Computed properties of CsCuGeF6 (P312)

CsCuGeF6 was modelled from CsLiGeF6 (P312) by replacing Li by Cu.

How was it computed?
VASP relaxed the cell in PBEsol, with PBE PAW potentials (F, Cu, Ge_d, Cs_sv), a 520 eV cutoff, Gaussian smearing of 0.02 eV. A copy was also relaxed with the hybrid HSE06 (VASP), the machine-learned potential PET-MAD-S 1.6 and r2SCAN (VASP).

Computing times, on virtual CPUs of a shared Intel Xeon server
Method | k-points | One run
PBEsol (VASP) | 5×5×4 | 2.5 min on 1 CPU
MN15-L (VASP) | 5×5×4 | 27 min on 2 CPUs
r2SCAN (VASP) | 5×5×4 | 3.1 min on 2 CPUs
PBE0 (VASP) | 3×3×3 | 2.3 min on 16 CPUs
HSE06 (VASP) | 3×3×3 | 1.8 min on 16 CPUs
PET-MAD-S 1.6 | n/a | under 1 s on 1 CPU
One run is the wall time to compute the 9-atom cell from scratch, at fixed geometry with those k-points, plus any analysis of its bands, orbitals and charges, which differs between methods. Semilocal runs correct the energies, forces and stresses of PBE0 (VASP) and HSE06 (VASP) for a coarse k-mesh, and a single run's time leaves them out.

A machine-learned potential finds that this structure, once disturbed, distorts and gains at least 15 meV per atom. The HSE06 k-mesh is coarse, which can put its gap about 0.05 eV off.

Where are the atoms?
The crystal is trigonal, P312 (No. 149), with a = 5.523 Å, c = 6.213 Å. Its sites are Cu 1d (1/3, 2/3, 1/2); F 6l (0.6481, 0.0539, 0.331); Ge 1f (2/3, 1/3, 1/2); Cs 1a (0, 0, 0). Cs has 6 F at 2.95 Å; Cu has 6 F at 2.23 Å; Ge has 6 F at 1.83 Å.

What is known of its stability?
At 0 K, PBEsol finds it unstable, with imaginary vibration at the zone centre (down to 54i cm⁻¹).

What does the calculation predict?
Property | PBEsol | HSE06 | PET-MAD-S 1.6 | r2SCAN
Band gap (eV) | 0.62 | 3.16 | n/a | 1.06
Formation energy (eV/atom) | −2.260 | −2.424 | −2.491 | −2.463
Volume per atom (Å³) | 18.24 | 18.94 | 18.47 | 18.42
Bulk modulus (GPa) | n/a | n/a | 31 | n/a
Harmonic-mean electron mass (m_e) | 0.655 | 0.596 | n/a | 0.632
Highest TO phonon at Γ (cm⁻¹) | 555 | n/a | 585 | 592

In PBEsol the gap is direct; the valence edge is mainly Cu d.